Crystal record: HfCu5Al4 (P4/mmm)

HfCu5Al4 was built from HfIr5Al4 (P4/mmm) by replacing Ir by Cu.

r2SCAN: meta-GGA DFT (our DFT code), gave the structure
HSE06: hybrid DFT (our DFT code), relaxed for itself
PBEsol: plane-wave DFT (our DFT code), relaxed for itself
SevenNet-0: machine-learned potential, relaxed for itself

Computing times, on virtual CPUs of a shared AMD EPYC server
Method | k-points | One run
r2SCAN (our DFT code) | 11×11×2 | 44 s on 1 CPU
r2SCAN (VASP) | 11×11×2 | not given
PBEsol (our DFT code) | 11×11×2 | 39 s on 1 CPU
r2SCAN+SOC (our DFT code) | 11×11×2 | 50 s on 2 CPUs
HISS (our DFT code) | 10×10×2 | 45 s on 6 CPUs
HSE06 (our DFT code) | 10×10×2 | 34 s on 6 CPUs
SevenNet-0 | n/a | under 1 s on 1 CPU
One run is the wall time to compute the 10-atom cell from scratch, at fixed geometry with those k-points, plus any analysis of its bands, orbitals and charges, which differs between methods.

A machine-learned potential finds that this structure, once disturbed, distorts and gains at least 8 meV per atom. HSE06 tends to make a metal's bands too wide and its moments too large, so a GGA is often nearer to measurement. The density of states is a broadened average over interpolated bands, and can be 20% or more from the value at the Fermi level itself.

The crystal is tetragonal (P4/mmm). Its primitive cell in POSCAR format:
HfCu5Al4
1.0
2.996 0 0
0 2.996 0
0 0 15.1723
Al Hf Cu
4 1 5
Direct
0 0 0.2114
0 0 0.7886
0 0 0.4044
0 0 0.5956
0 0 0
0.5 0.5 0.5
0.5 0.5 0.1233
0.5 0.5 0.8767
0.5 0.5 0.3111
0.5 0.5 0.6889

Property | r2SCAN | HSE06 | PBEsol | SevenNet-0
Formation energy (eV/atom) | −0.213 | −0.185 | −0.208 | −0.215
Volume per atom (Å³) | 13.62 | 13.96 | 13.53 | 14.07
Density of states at E_F (states/eV per atom) | 0.35 | 0.30 | 0.37 | n/a
Highest phonon at Γ (cm⁻¹) | n/a | n/a | 332 | 379

It has no band gap in r2SCAN. It has none in HISS or HSE06 either.

At 0 K, PBEsol finds almost no stiffness against one strain.